Mo6Fe7Co4C5 (C2/m)

The starting structure is that of Mo6Fe11C5 (C2/m), with the Fe on one of its sites replaced by Co.

Method
VASP relaxed the atoms and the lattice in PBE, with PBE PAW potentials (C, Fe_pv, Co, Mo_pv), a 520 eV cutoff, Gaussian smearing of 0.1 eV and 5×5×5 k-points along the computed cell's own vectors. The spins are collinear and spin–orbit coupling is left out, so no moment has an orbital part. An atom's moment is the part within a sphere round it, so the atoms' moments needn't add up to the cell's. In a test, such moments on V to Ni lay typically 0.2 to 0.4 μB from measured ordered moments. In a test, a search of spin orders like the one below ended with antiparallel spins for three in four known antiferromagnets, and with parallel ones for seven in eight ferromagnets.

Computing times, on virtual CPUs of a shared Intel Xeon server
Method | k-points | Work | Runs | Total CPU time
PBE (VASP) | 5×5×5 | 1 cell of 22 atoms, relaxed | 5 | 37 h
A total includes any relaxation, mostly from another method's geometry, and further runs for band edges, spin states, other properties or references, whose cells and meshes can differ.

The PBE formation energy is against the pure elements, each relaxed by the same method, and has no fitted corrections. In a test on known compounds, such values lay typically 0.05 eV per atom from measured enthalpies, and over 0.18 in one case of ten. It doesn't show whether the crystal is stable against other compounds.

Results
Net spin moment of the 22-atom cell: PBE gives 12.40 μB
Formation energy: PBE gives −0.011 eV/atom
Volume: PBE gives 10.68 Å³ per atom

In PBE the state given has parallel spins, and no gap or one of under 0.1 eV. Its spins started with sizes of 3 μB on Fe and 2.5 μB on Co. The crystal was first relaxed from a start with parallel spins, and two other patterns of signs were then tried at that geometry. The first state is the one given. The nearest other had antiparallel spins that don't cancel, with a net moment of 7.83 μB for this cell, and lay 23 meV per atom of Co or Fe above it. An order that wasn't tried may lie lower. The relaxation kept the symmetry of the atoms and their starting spins. Any distortions of under 0.02 Å were then averaged out.

Structure
The crystal is monoclinic (C2/m). Its 22-atom cell in JSON:
{"lattice_angstrom": [[5.477, -3.8195, 0.0039], [5.477, 3.8195, 0.0039], [-3.3375, 0.0, 5.6148]], "species": ["C", "C", "C", "C", "C", "Fe", "Fe", "Fe", "Fe", "Fe", "Fe", "Fe", "Co", "Co", "Co", "Co", "Mo", "Mo", "Mo", "Mo", "Mo", "Mo"], "fractional": [[0.0443, 0.5596, 0.305], [0.4404, 0.9557, 0.695], [0.0, 0.0, 0.0], [0.9557, 0.4404, 0.695], [0.5596, 0.0443, 0.305], [0.2368, 0.2368, 0.7961], [0.8619, 0.8619, 0.661], [0.1381, 0.1381, 0.339], [0.8382, 0.1618, 0.5], [0.7632, 0.7632, 0.2039], [0.5, 0.5, 0.0], [0.1618, 0.8382, 0.5], [0.4745, 0.8065, 0.3757], [0.5255, 0.1935, 0.6243], [0.8065, 0.4745, 0.3757], [0.1935, 0.5255, 0.6243], [0.0802, 0.686, 0.037], [0.314, 0.9198, 0.963], [0.686, 0.0802, 0.037], [0.3822, 0.3822, 0.2834], [0.9198, 0.314, 0.963], [0.6178, 0.6178, 0.7166]]}

Spin moments in μB, in the same order of atoms:
PBE: −0.01 −0.01 −0.02 −0.01 −0.01 −0.03 2.11 2.11 1.51 −0.03 2.22 1.51 0.91 0.91 0.91 0.91 −0.10 −0.10 −0.10 −0.02 −0.10 −0.02